Relaxed structures: VCo2Sn

In VCo2Sn, a fraction x of the Co atoms was replaced by Ni. Every composition used one cell of 16 atoms with 8 of these sites, and the atoms and the lattice relaxed.

VNi2Sn (Fm-3m), spin-polarized, relaxed in PBE (Quantum ESPRESSO):
{"group": "Fm-3m", "cell": {"a": 6.046}, "sites": [["Ni", "8c", 0.25, 0.25, 0.25], ["Sn", "4a", 0, 0, 0], ["V", "4b", 0, 0, 0.5]]}
